Relaxed structures: Sr2ZrTiO6

In Sr2ZrTiO6 at 6 GPa, every Ti atom was replaced by Nb, Sn or Pb. Each began in the structure of Sr2ZrTiO6, and the atoms and the lattice relaxed at 6 GPa within its symmetry.

Sr2ZrTiO6 (Pmm2), at 6 GPa, relaxed in PBEsol (VASP):
{"group": "Pmm2", "cell": {"a": 3.97, "b": 7.883, "c": 4.045}, "sites": [["O", "1a", 0, 0, 0.4367], ["O", "1b", 0, 0.5, 0.4359], ["O", "1c", 0.5, 0, 0.9813], ["O", "1d", 0.5, 0.5, 0.9263], ["O", "2g", 0, 0.2617, 0.9498], ["Sr", "2h", 0.5, 0.2629, 0.3931], ["Ti", "1b", 0, 0.5, 0.8905], ["Zr", "1a", 0, 0, 0.9234]]}

Sr2ZrNbO6 (Pmm2), at 6 GPa, relaxed in PBEsol (VASP):
{"group": "Pmm2", "cell": {"a": 4.03, "b": 8.078, "c": 4.031}, "sites": [["Nb", "1b", 0, 0.5, 0.9267], ["O", "1a", 0, 0, 0.4293], ["O", "1b", 0, 0.5, 0.4269], ["O", "1c", 0.5, 0, 0.9372], ["O", "1d", 0.5, 0.5, 0.9271], ["O", "2g", 0, 0.255, 0.9276], ["Sr", "2h", 0.5, 0.251, 0.4249], ["Zr", "1a", 0, 0, 0.9279]]}

Sr2ZrSnO6 (Pmm2), at 6 GPa, relaxed in PBEsol (VASP):
{"group": "Pmm2", "cell": {"a": 4.063, "b": 8.063, "c": 4.065}, "sites": [["O", "1a", 0, 0, 0.4299], ["O", "1b", 0, 0.5, 0.4264], ["O", "1c", 0.5, 0, 0.9423], ["O", "1d", 0.5, 0.5, 0.9286], ["O", "2g", 0, 0.2526, 0.9282], ["Sn", "1b", 0, 0.5, 0.9257], ["Sr", "2h", 0.5, 0.2537, 0.4218], ["Zr", "1a", 0, 0, 0.9272]]}

Sr2ZrPbO6 (Pmm2), at 6 GPa, relaxed in PBEsol (VASP):
{"group": "Pmm2", "cell": {"a": 4.103, "b": 8.225, "c": 4.179}, "sites": [["O", "1a", 0, 0, 0.4278], ["O", "1b", 0, 0.5, 0.4275], ["O", "1c", 0.5, 0, 0.9599], ["O", "1d", 0.5, 0.5, 0.9932], ["O", "2g", 0, 0.245, 0.9494], ["Pb", "1b", 0, 0.5, 0.9174], ["Sr", "2h", 0.5, 0.2465, 0.3729], ["Zr", "1a", 0, 0, 0.9097]]}
